Relaxed structures: FeNi3

A uniaxial stress strained FeNi3 along [001]. Positive strain is tensile. The atoms and the rest of the lattice relaxed, so that the only stress is the imposed one.

FeNi3 (Pm-3m), +0.5% uniaxial strain along [001], spin-polarized, relaxed in PBEsol (Quantum ESPRESSO):
{"group": "P4/mmm", "cell": {"a": 3.481, "c": 3.505}, "sites": [["Fe", "1a", 0, 0, 0], ["Ni", "1c", 0.5, 0.5, 0], ["Ni", "2e", 0, 0.5, 0.5]]}

FeNi3 (Pm-3m), +1% uniaxial strain along [001], spin-polarized, relaxed in PBEsol (Quantum ESPRESSO):
{"group": "P4/mmm", "cell": {"a": 3.475, "c": 3.522}, "sites": [["Fe", "1a", 0, 0, 0], ["Ni", "1c", 0.5, 0.5, 0], ["Ni", "2e", 0, 0.5, 0.5]]}

FeNi3 (Pm-3m), +1.5% uniaxial strain along [001], spin-polarized, relaxed in PBEsol (Quantum ESPRESSO):
{"group": "P4/mmm", "cell": {"a": 3.469, "c": 3.54}, "sites": [["Fe", "1a", 0, 0, 0], ["Ni", "1c", 0.5, 0.5, 0], ["Ni", "2e", 0, 0.5, 0.5]]}

FeNi3 (Pm-3m), +1.5% uniaxial strain along [001], other dimensions held, spin-polarized, relaxed in PBEsol (Quantum ESPRESSO):
{"group": "P4/mmm", "cell": {"a": 3.487, "c": 3.54}, "sites": [["Fe", "1a", 0, 0, 0], ["Ni", "1c", 0.5, 0.5, 0], ["Ni", "2e", 0, 0.5, 0.5]]}
